Relaxed structures: C6H6N2O2Te

Hydrostatic pressure was applied to C6H6N2O2Te. The atoms and the lattice relaxed at each pressure.

C6H6N2O2Te (P-1), relaxed in rVV10:
{"group": "P-1", "cell": {"a": 4.912, "b": 6.163, "c": 13.072, "alpha": 81.61, "beta": 85.92, "gamma": 84.94}, "sites": [["C", "2i", 0.2941, 0.1544, 0.8164], ["C", "2i", 0.3018, 0.3603, 0.1729], ["C", "2i", 0.4092, 0.536, 0.695], ["C", "2i", 0.4578, 0.2882, 0.8543], ["C", "2i", 0.459, 0.7207, 0.6129], ["C", "2i", 0.4754, 0.5101, 0.2091], ["H", "2i", 0.0567, 0.7571, 0.5713], ["H", "2i", 0.0739, 0.6628, 0.998], ["H", "2i", 0.2223, 0.0009, 0.8566], ["H", "2i", 0.2819, 0.1966, 0.2167], ["H", "2i", 0.2863, 0.9224, 0.492], ["H", "2i", 0.4682, 0.7542, 0.0682], ["N", "2i", 0.1715, 0.4217, 0.0897], ["N", "2i", 0.2551, 0.7903, 0.5487], ["O", "2i", 0.0184, 0.257, 0.0641], ["O", "2i", 0.3152, 0.1916, 0.3994], ["Te", "2i", 0.1732, 0.284, 0.6699]]}

C6H6N2O2Te (P-1), relaxed in r2SCAN+D4+SOC:
{"group": "P-1", "cell": {"a": 4.904, "b": 6.229, "c": 13.077, "alpha": 80.74, "beta": 86.35, "gamma": 84.99}, "sites": [["C", "2i", 0.2983, 0.1622, 0.8172], ["C", "2i", 0.3003, 0.3598, 0.1726], ["C", "2i", 0.4114, 0.5393, 0.696], ["C", "2i", 0.4605, 0.2932, 0.8553], ["C", "2i", 0.4607, 0.7237, 0.6138], ["C", "2i", 0.4735, 0.5071, 0.2082], ["H", "2i", 0.0605, 0.7595, 0.5724], ["H", "2i", 0.0744, 0.6581, 0.997], ["H", "2i", 0.2287, 0.0097, 0.8572], ["H", "2i", 0.2804, 0.1982, 0.2167], ["H", "2i", 0.286, 0.9243, 0.4937], ["H", "2i", 0.4661, 0.75, 0.0671], ["N", "2i", 0.1695, 0.4216, 0.0898], ["N", "2i", 0.2563, 0.7937, 0.5502], ["O", "2i", 0.0167, 0.2626, 0.0651], ["O", "2i", 0.3153, 0.1918, 0.3984], ["Te", "2i", 0.1806, 0.2923, 0.6715]]}

C6H6N2O2Te (P-1), relaxed in HSE06+D3(BJ):
{"group": "P-1", "cell": {"a": 4.889, "b": 6.216, "c": 13.084, "alpha": 80.57, "beta": 86.65, "gamma": 85.72}, "sites": [["C", "2i", 0.2958, 0.3611, 0.1737], ["C", "2i", 0.2986, 0.1591, 0.8147], ["C", "2i", 0.4163, 0.5358, 0.6945], ["C", "2i", 0.4625, 0.2893, 0.8534], ["C", "2i", 0.4645, 0.723, 0.6129], ["C", "2i", 0.4695, 0.51, 0.2099], ["H", "2i", 0.0623, 0.7573, 0.5738], ["H", "2i", 0.074, 0.6593, 0.9969], ["H", "2i", 0.2267, 0.0061, 0.8546], ["H", "2i", 0.2764, 0.1988, 0.2178], ["H", "2i", 0.2857, 0.9248, 0.4944], ["H", "2i", 0.4643, 0.7547, 0.069], ["N", "2i", 0.1665, 0.4213, 0.091], ["N", "2i", 0.258, 0.7934, 0.551], ["O", "2i", 0.0156, 0.2633, 0.0654], ["O", "2i", 0.3115, 0.1919, 0.3999], ["Te", "2i", 0.1827, 0.2901, 0.6696]]}

C6H6N2O2Te (P-1), at 0.5 GPa, relaxed in r2SCAN+D3(BJ):
{"group": "P-1", "cell": {"a": 4.844, "b": 6.02, "c": 12.967, "alpha": 82.54, "beta": 86.26, "gamma": 84.14}, "sites": [["C", "2i", 0.2897, 0.1574, 0.8162], ["C", "2i", 0.3012, 0.3547, 0.1718], ["C", "2i", 0.407, 0.5377, 0.6953], ["C", "2i", 0.455, 0.2923, 0.855], ["C", "2i", 0.4611, 0.7198, 0.6125], ["C", "2i", 0.4769, 0.506, 0.2083], ["H", "2i", 0.0607, 0.7542, 0.5669], ["H", "2i", 0.0751, 0.6627, 0.0001], ["H", "2i", 0.2178, 0.0036, 0.8563], ["H", "2i", 0.2794, 0.1904, 0.2154], ["H", "2i", 0.2915, 0.9166, 0.4893], ["H", "2i", 0.4712, 0.7494, 0.0672], ["N", "2i", 0.1717, 0.417, 0.0883], ["N", "2i", 0.2602, 0.7848, 0.5454], ["O", "2i", 0.018, 0.2546, 0.0613], ["O", "2i", 0.3139, 0.1928, 0.3975], ["Te", "2i", 0.1714, 0.285, 0.6705]]}

C6H6N2O2Te (P-1), at 0.5 GPa, relaxed in rVV10:
{"group": "P-1", "cell": {"a": 4.855, "b": 6.004, "c": 13.053, "alpha": 82.74, "beta": 86.1, "gamma": 83.99}, "sites": [["C", "2i", 0.2864, 0.1529, 0.8166], ["C", "2i", 0.3039, 0.3551, 0.1721], ["C", "2i", 0.406, 0.5357, 0.6948], ["C", "2i", 0.4521, 0.2897, 0.8546], ["C", "2i", 0.4603, 0.7178, 0.612], ["C", "2i", 0.479, 0.5078, 0.2088], ["H", "2i", 0.0579, 0.753, 0.5659], ["H", "2i", 0.0734, 0.6666, 0.0005], ["H", "2i", 0.2124, 0.999, 0.8569], ["H", "2i", 0.2826, 0.1893, 0.2156], ["H", "2i", 0.2914, 0.9157, 0.4881], ["H", "2i", 0.4745, 0.7507, 0.0676], ["N", "2i", 0.1747, 0.4173, 0.0883], ["N", "2i", 0.2595, 0.7824, 0.5443], ["O", "2i", 0.0211, 0.2501, 0.061], ["O", "2i", 0.3134, 0.1923, 0.3978], ["Te", "2i", 0.1664, 0.2798, 0.6699]]}

C6H6N2O2Te (P-1), at 0.5 GPa, relaxed in r2SCAN+D4+SOC:
{"group": "P-1", "cell": {"a": 4.853, "b": 6.049, "c": 12.997, "alpha": 82.19, "beta": 86.35, "gamma": 84.14}, "sites": [["C", "2i", 0.2916, 0.1585, 0.8168], ["C", "2i", 0.301, 0.3552, 0.172], ["C", "2i", 0.4082, 0.538, 0.6955], ["C", "2i", 0.4562, 0.293, 0.8552], ["C", "2i", 0.4613, 0.7204, 0.6127], ["C", "2i", 0.4762, 0.5059, 0.2082], ["H", "2i", 0.0609, 0.7551, 0.5674], ["H", "2i", 0.0749, 0.6619, 0.9996], ["H", "2i", 0.2201, 0.0051, 0.8571], ["H", "2i", 0.2797, 0.1913, 0.2158], ["H", "2i", 0.2906, 0.9178, 0.4898], ["H", "2i", 0.4702, 0.7485, 0.067], ["N", "2i", 0.1713, 0.4176, 0.0886], ["N", "2i", 0.2598, 0.7861, 0.546], ["O", "2i", 0.0178, 0.2558, 0.062], ["O", "2i", 0.3139, 0.1929, 0.3976], ["Te", "2i", 0.1736, 0.2861, 0.671]]}

C6H6N2O2Te (P-1), at 0.5 GPa, relaxed in HSE06+D3(BJ):
{"group": "P-1", "cell": {"a": 4.838, "b": 6.042, "c": 13.006, "alpha": 81.92, "beta": 86.5, "gamma": 84.62}, "sites": [["C", "2i", 0.2926, 0.1571, 0.8152], ["C", "2i", 0.2972, 0.3557, 0.1727], ["C", "2i", 0.4127, 0.5358, 0.6947], ["C", "2i", 0.4584, 0.2904, 0.854], ["C", "2i", 0.4645, 0.721, 0.6124], ["C", "2i", 0.4726, 0.5077, 0.2094], ["H", "2i", 0.0621, 0.7546, 0.5693], ["H", "2i", 0.0747, 0.6626, 0.9993], ["H", "2i", 0.2192, 0.0033, 0.8554], ["H", "2i", 0.2774, 0.1909, 0.2164], ["H", "2i", 0.29, 0.9192, 0.4907], ["H", "2i", 0.4683, 0.752, 0.0682], ["N", "2i", 0.1682, 0.4169, 0.0897], ["N", "2i", 0.2608, 0.7874, 0.5473], ["O", "2i", 0.0167, 0.2567, 0.0625], ["O", "2i", 0.3112, 0.1918, 0.3982], ["Te", "2i", 0.1763, 0.2857, 0.6699]]}

C6H6N2O2Te (P-1), at 1 GPa, relaxed in r2SCAN+D3(BJ):
{"group": "P-1", "cell": {"a": 4.812, "b": 5.894, "c": 12.906, "alpha": 83.53, "beta": 86.35, "gamma": 83.49}, "sites": [["C", "2i", 0.2853, 0.1559, 0.8165], ["C", "2i", 0.3001, 0.351, 0.1717], ["C", "2i", 0.4059, 0.5366, 0.6948], ["C", "2i", 0.4529, 0.2931, 0.8552], ["C", "2i", 0.4633, 0.7163, 0.6111], ["C", "2i", 0.4776, 0.5048, 0.2085], ["H", "2i", 0.0627, 0.7506, 0.5631], ["H", "2i", 0.0762, 0.6656, 0.0021], ["H", "2i", 0.212, 0.0017, 0.857], ["H", "2i", 0.2767, 0.1853, 0.2154], ["H", "2i", 0.2957, 0.9117, 0.4863], ["H", "2i", 0.473, 0.7471, 0.0667], ["N", "2i", 0.1722, 0.4134, 0.0875], ["N", "2i", 0.2642, 0.7786, 0.5421], ["O", "2i", 0.0177, 0.2491, 0.0591], ["O", "2i", 0.3108, 0.1957, 0.3979], ["Te", "2i", 0.1663, 0.281, 0.6704]]}

C6H6N2O2Te (P-1), at 1 GPa, relaxed in rVV10:
{"group": "P-1", "cell": {"a": 4.836, "b": 5.89, "c": 12.971, "alpha": 83.68, "beta": 86.17, "gamma": 83.38}, "sites": [["C", "2i", 0.2845, 0.1524, 0.8172], ["C", "2i", 0.3006, 0.3515, 0.1726], ["C", "2i", 0.4066, 0.5345, 0.6939], ["C", "2i", 0.4524, 0.2914, 0.8549], ["C", "2i", 0.4636, 0.7139, 0.6101], ["C", "2i", 0.4775, 0.5064, 0.2093], ["H", "2i", 0.0614, 0.7495, 0.5623], ["H", "2i", 0.0757, 0.6689, 0.0022], ["H", "2i", 0.2097, 0.9984, 0.8582], ["H", "2i", 0.277, 0.185, 0.2164], ["H", "2i", 0.2959, 0.9115, 0.4851], ["H", "2i", 0.4738, 0.7473, 0.0669], ["N", "2i", 0.1736, 0.4135, 0.0878], ["N", "2i", 0.2642, 0.7767, 0.5409], ["O", "2i", 0.0191, 0.245, 0.0592], ["O", "2i", 0.3091, 0.1966, 0.3993], ["Te", "2i", 0.163, 0.2762, 0.67]]}

C6H6N2O2Te (P-1), at 1 GPa, relaxed in r2SCAN+D4+SOC:
{"group": "P-1", "cell": {"a": 4.817, "b": 5.919, "c": 12.934, "alpha": 83.18, "beta": 86.42, "gamma": 83.45}, "sites": [["C", "2i", 0.287, 0.1567, 0.8172], ["C", "2i", 0.3001, 0.3517, 0.172], ["C", "2i", 0.4071, 0.5366, 0.6948], ["C", "2i", 0.4539, 0.2937, 0.8555], ["C", "2i", 0.4636, 0.7165, 0.6112], ["C", "2i", 0.4769, 0.5049, 0.2085], ["H", "2i", 0.063, 0.7511, 0.5634], ["H", "2i", 0.0758, 0.6647, 0.0015], ["H", "2i", 0.214, 0.0029, 0.8578], ["H", "2i", 0.2769, 0.1864, 0.2159], ["H", "2i", 0.2951, 0.9126, 0.4866], ["H", "2i", 0.4724, 0.7461, 0.0665], ["N", "2i", 0.1721, 0.4141, 0.0878], ["N", "2i", 0.2641, 0.7794, 0.5423], ["O", "2i", 0.0178, 0.2504, 0.0599], ["O", "2i", 0.3107, 0.1959, 0.398], ["Te", "2i", 0.1688, 0.2816, 0.6709]]}

C6H6N2O2Te (P-1), at 1 GPa, relaxed in HSE06+D3(BJ):
{"group": "P-1", "cell": {"a": 4.802, "b": 5.917, "c": 12.932, "alpha": 82.93, "beta": 86.49, "gamma": 83.94}, "sites": [["C", "2i", 0.2878, 0.1556, 0.8156], ["C", "2i", 0.2964, 0.3522, 0.1727], ["C", "2i", 0.4114, 0.5345, 0.6941], ["C", "2i", 0.4557, 0.2914, 0.8544], ["C", "2i", 0.4665, 0.7174, 0.6109], ["C", "2i", 0.4736, 0.5065, 0.2095], ["H", "2i", 0.064, 0.7508, 0.5652], ["H", "2i", 0.0764, 0.6651, 0.001], ["H", "2i", 0.2129, 0.0016, 0.8563], ["H", "2i", 0.2746, 0.1861, 0.2165], ["H", "2i", 0.2945, 0.9141, 0.4874], ["H", "2i", 0.4708, 0.7494, 0.0676], ["N", "2i", 0.1688, 0.4136, 0.0889], ["N", "2i", 0.2649, 0.781, 0.5436], ["O", "2i", 0.0158, 0.2518, 0.0606], ["O", "2i", 0.3083, 0.1944, 0.3985], ["Te", "2i", 0.1712, 0.2814, 0.6698]]}

C6H6N2O2Te (P-1), at 1.5 GPa, relaxed in r2SCAN+D3(BJ):
{"group": "P-1", "cell": {"a": 4.79, "b": 5.784, "c": 12.896, "alpha": 83.55, "beta": 86.62, "gamma": 82.1}, "sites": [["C", "2i", 0.2866, 0.1536, 0.8203], ["C", "2i", 0.2985, 0.3493, 0.1732], ["C", "2i", 0.408, 0.5317, 0.694], ["C", "2i", 0.4544, 0.2936, 0.8575], ["C", "2i", 0.4663, 0.709, 0.6087], ["C", "2i", 0.4759, 0.5057, 0.2085], ["H", "2i", 0.0654, 0.7447, 0.5582], ["H", "2i", 0.0751, 0.6677, 0.0025], ["H", "2i", 0.2126, 0.0001, 0.8624], ["H", "2i", 0.2731, 0.1837, 0.2187], ["H", "2i", 0.2979, 0.9066, 0.4825], ["H", "2i", 0.4722, 0.7431, 0.0639], ["N", "2i", 0.1737, 0.4106, 0.0873], ["N", "2i", 0.2679, 0.7706, 0.5378], ["O", "2i", 0.0202, 0.2445, 0.0592], ["O", "2i", 0.3078, 0.2036, 0.3997], ["Te", "2i", 0.1679, 0.273, 0.6728]]}

C6H6N2O2Te (P-1), at 1.5 GPa, relaxed in rVV10:
{"group": "P-1", "cell": {"a": 4.813, "b": 5.801, "c": 12.944, "alpha": 83.73, "beta": 86.22, "gamma": 82.18}, "sites": [["C", "2i", 0.2865, 0.1495, 0.82], ["C", "2i", 0.2996, 0.3507, 0.1736], ["C", "2i", 0.4079, 0.5305, 0.6934], ["C", "2i", 0.4543, 0.2905, 0.8566], ["C", "2i", 0.4654, 0.7083, 0.6083], ["C", "2i", 0.4761, 0.5077, 0.2093], ["H", "2i", 0.0631, 0.7446, 0.5584], ["H", "2i", 0.0744, 0.6708, 0.0024], ["H", "2i", 0.2115, 0.9956, 0.862], ["H", "2i", 0.2746, 0.1842, 0.219], ["H", "2i", 0.2976, 0.9076, 0.4821], ["H", "2i", 0.4717, 0.7462, 0.0648], ["N", "2i", 0.1752, 0.4115, 0.0876], ["N", "2i", 0.267, 0.7704, 0.5375], ["O", "2i", 0.0219, 0.2412, 0.0593], ["O", "2i", 0.3074, 0.202, 0.4005], ["Te", "2i", 0.1647, 0.2696, 0.6718]]}

C6H6N2O2Te (P-1), at 1.5 GPa, relaxed in r2SCAN+D4+SOC:
{"group": "P-1", "cell": {"a": 4.795, "b": 5.808, "c": 12.91, "alpha": 83.3, "beta": 86.62, "gamma": 82.12}, "sites": [["C", "2i", 0.2882, 0.154, 0.8207], ["C", "2i", 0.2986, 0.3501, 0.1733], ["C", "2i", 0.4089, 0.5317, 0.6941], ["C", "2i", 0.4553, 0.2937, 0.8576], ["C", "2i", 0.4664, 0.7093, 0.6088], ["C", "2i", 0.4753, 0.506, 0.2086], ["H", "2i", 0.0655, 0.7451, 0.5586], ["H", "2i", 0.0748, 0.667, 0.002], ["H", "2i", 0.2145, 0.0007, 0.8628], ["H", "2i", 0.2737, 0.1847, 0.2189], ["H", "2i", 0.2974, 0.9073, 0.4828], ["H", "2i", 0.4715, 0.7429, 0.0638], ["N", "2i", 0.1735, 0.4114, 0.0876], ["N", "2i", 0.2676, 0.7715, 0.5382], ["O", "2i", 0.0202, 0.2458, 0.0598], ["O", "2i", 0.3079, 0.2035, 0.3998], ["Te", "2i", 0.1699, 0.2735, 0.6731]]}

C6H6N2O2Te (P-1), at 1.5 GPa, relaxed in HSE06+D3(BJ):
{"group": "P-1", "cell": {"a": 4.782, "b": 5.803, "c": 12.895, "alpha": 83.23, "beta": 86.63, "gamma": 82.67}, "sites": [["C", "2i", 0.2892, 0.1525, 0.8185], ["C", "2i", 0.2942, 0.351, 0.174], ["C", "2i", 0.4138, 0.5294, 0.6932], ["C", "2i", 0.4575, 0.2909, 0.8561], ["C", "2i", 0.4698, 0.7101, 0.6085], ["C", "2i", 0.4714, 0.5079, 0.2098], ["H", "2i", 0.0669, 0.7447, 0.5608], ["H", "2i", 0.0753, 0.6676, 0.0017], ["H", "2i", 0.2135, 0.9989, 0.8605], ["H", "2i", 0.2703, 0.1849, 0.2194], ["H", "2i", 0.2968, 0.9089, 0.4838], ["H", "2i", 0.4692, 0.7469, 0.0653], ["N", "2i", 0.1698, 0.4111, 0.0887], ["N", "2i", 0.2687, 0.7731, 0.5396], ["O", "2i", 0.018, 0.2472, 0.0603], ["O", "2i", 0.3049, 0.2021, 0.4005], ["Te", "2i", 0.1728, 0.2732, 0.6715]]}

C6H6N2O2Te (P-1), at 2 GPa, relaxed in r2SCAN+D3(BJ):
{"group": "P-1", "cell": {"a": 4.762, "b": 5.698, "c": 12.867, "alpha": 84.23, "beta": 86.76, "gamma": 81.82}, "sites": [["C", "2i", 0.2824, 0.1529, 0.8199], ["C", "2i", 0.2982, 0.3459, 0.1729], ["C", "2i", 0.4055, 0.5324, 0.6938], ["C", "2i", 0.452, 0.2946, 0.8573], ["C", "2i", 0.4663, 0.7081, 0.6082], ["C", "2i", 0.4773, 0.5038, 0.2087], ["H", "2i", 0.065, 0.7432, 0.5561], ["H", "2i", 0.0752, 0.6703, 0.0041], ["H", "2i", 0.2076, 0.9988, 0.862], ["H", "2i", 0.2709, 0.1793, 0.2183], ["H", "2i", 0.3, 0.9039, 0.4808], ["H", "2i", 0.474, 0.7414, 0.064], ["N", "2i", 0.1747, 0.4074, 0.0866], ["N", "2i", 0.2692, 0.7674, 0.5361], ["O", "2i", 0.0207, 0.2399, 0.0572], ["O", "2i", 0.3067, 0.2035, 0.3994], ["Te", "2i", 0.1623, 0.2715, 0.6726]]}

C6H6N2O2Te (P-1), at 2 GPa, relaxed in rVV10:
{"group": "P-1", "cell": {"a": 4.784, "b": 5.712, "c": 12.936, "alpha": 84.31, "beta": 86.5, "gamma": 81.77}, "sites": [["C", "2i", 0.2819, 0.1492, 0.8199], ["C", "2i", 0.2998, 0.3473, 0.1734], ["C", "2i", 0.4052, 0.5312, 0.6932], ["C", "2i", 0.4513, 0.292, 0.8566], ["C", "2i", 0.4655, 0.7069, 0.6078], ["C", "2i", 0.4781, 0.5058, 0.2093], ["H", "2i", 0.0631, 0.7429, 0.5556], ["H", "2i", 0.0741, 0.6735, 0.0041], ["H", "2i", 0.2061, 0.9949, 0.8621], ["H", "2i", 0.2724, 0.1802, 0.2189], ["H", "2i", 0.2999, 0.9047, 0.4801], ["H", "2i", 0.4743, 0.7438, 0.0648], ["N", "2i", 0.1774, 0.4082, 0.0867], ["N", "2i", 0.2687, 0.7667, 0.5353], ["O", "2i", 0.0233, 0.2365, 0.0574], ["O", "2i", 0.3062, 0.2029, 0.4], ["Te", "2i", 0.1588, 0.2681, 0.6719]]}

C6H6N2O2Te (P-1), at 2 GPa, relaxed in r2SCAN+D4+SOC:
{"group": "P-1", "cell": {"a": 4.766, "b": 5.722, "c": 12.878, "alpha": 84.0, "beta": 86.75, "gamma": 81.83}, "sites": [["C", "2i", 0.2839, 0.1534, 0.8203], ["C", "2i", 0.2983, 0.3467, 0.173], ["C", "2i", 0.4062, 0.5326, 0.6939], ["C", "2i", 0.4529, 0.2949, 0.8574], ["C", "2i", 0.4663, 0.7085, 0.6083], ["C", "2i", 0.4769, 0.504, 0.2087], ["H", "2i", 0.0651, 0.7437, 0.5565], ["H", "2i", 0.0754, 0.6692, 0.0037], ["H", "2i", 0.2094, 0.9996, 0.8625], ["H", "2i", 0.2717, 0.1802, 0.2184], ["H", "2i", 0.2994, 0.9048, 0.4812], ["H", "2i", 0.4732, 0.7411, 0.0639], ["N", "2i", 0.1744, 0.4083, 0.0868], ["N", "2i", 0.2689, 0.7684, 0.5364], ["O", "2i", 0.0204, 0.2413, 0.0578], ["O", "2i", 0.3069, 0.2035, 0.3994], ["Te", "2i", 0.1642, 0.2721, 0.6729]]}

C6H6N2O2Te (P-1), at 2 GPa, relaxed in HSE06+D3(BJ):
{"group": "P-1", "cell": {"a": 4.75, "b": 5.713, "c": 12.876, "alpha": 83.81, "beta": 86.87, "gamma": 82.22}, "sites": [["C", "2i", 0.2841, 0.1525, 0.8189], ["C", "2i", 0.2949, 0.3471, 0.1737], ["C", "2i", 0.41, 0.5303, 0.6932], ["C", "2i", 0.4541, 0.2928, 0.8564], ["C", "2i", 0.4686, 0.7092, 0.608], ["C", "2i", 0.4741, 0.5056, 0.2097], ["H", "2i", 0.0655, 0.7435, 0.558], ["H", "2i", 0.0759, 0.6697, 0.0032], ["H", "2i", 0.2077, 0.9984, 0.8611], ["H", "2i", 0.2696, 0.1798, 0.2191], ["H", "2i", 0.2982, 0.9065, 0.4818], ["H", "2i", 0.4721, 0.7439, 0.0649], ["N", "2i", 0.1712, 0.4078, 0.088], ["N", "2i", 0.2691, 0.7701, 0.5375], ["O", "2i", 0.0184, 0.2428, 0.0585], ["O", "2i", 0.3051, 0.2024, 0.3999], ["Te", "2i", 0.166, 0.2717, 0.6719]]}
